Tetragonal Ag12Bi3Sn from first principles

Ag12Bi3Sn was derived from Ag12In3Sn (P4/mmm) by replacing In by Bi.

r2SCAN: meta-GGA DFT (our DFT code), gave the structure
HSE06: hybrid DFT (our DFT code), relaxed for itself
PBEsol: plane-wave DFT (our DFT code), relaxed for itself

Computing times, on virtual CPUs of a shared AMD EPYC server
Method | k-points | One run
r2SCAN (our DFT code) | 7×7×2 | 99 s on 1 CPU
PBEsol (our DFT code) | 7×7×2 | 74 s on 1 CPU
r2SCAN+D3(BJ) (our DFT code) | 7×7×2 | 47 s on 1 CPU
TM (VASP) | 7×7×2 | not given
HSE06 (our DFT code) | 7×7×2 | 50 s on 12 CPUs
One run is the wall time to compute the 16-atom cell from scratch, at fixed geometry with those k-points, plus any analysis of its bands, orbitals and charges, which differs between methods.

r2SCAN: This metal's shear constants change too much with the k-mesh or smearing to give. HSE06 tends to make a metal's bands too wide and its moments too large, so a GGA is often nearer to measurement. The density of states is a broadened average over interpolated bands, and can be 20% or more from the value at the Fermi level itself.

data_Ag12Bi3Sn
_symmetry_space_group_name_H-M 'P4/mmm'
_symmetry_Int_Tables_number 123
_cell_length_a 4.355
_cell_length_b 4.355
_cell_length_c 16.903
_cell_angle_alpha 90
_cell_angle_beta 90
_cell_angle_gamma 90
loop_
_atom_site_label
_atom_site_fract_x
_atom_site_fract_y
_atom_site_fract_z
Ag1 0 0 0
Ag2 0 0 0.5
Ag3 0 0 0.253
Ag4 0 0.5 0.1269
Ag5 0 0.5 0.382
Bi1 0.5 0.5 0
Bi2 0.5 0.5 0.2546
Sn1 0.5 0.5 0.5

At 0 K, PBEsol finds no imaginary vibration at the zone centre, though the machine-learned potential PET-OMat-S finds a vibration that is very soft or unstable. In r2SCAN it is unstable against its elements.

Property | r2SCAN | HSE06 | PBEsol
Formation energy (eV/atom) | 0.091 | 0.030 | 0.046
Volume per atom (Å³) | 20.04 | 20.27 | 19.27
Bulk modulus (GPa) | 83 | n/a | 94
Density of states within 0.4 eV of E_F (states/eV per atom) | 0.30 | 0.28 | 0.31
Shear modulus (GPa) | n/a | n/a | 22
Debye temperature from elasticity (K) | n/a | n/a | 179

It has no band gap in r2SCAN. It has none in HSE06 either. Local-orbital vdW-DF in the program SIESTA disagrees on the volume per atom, giving 22.40 Å³.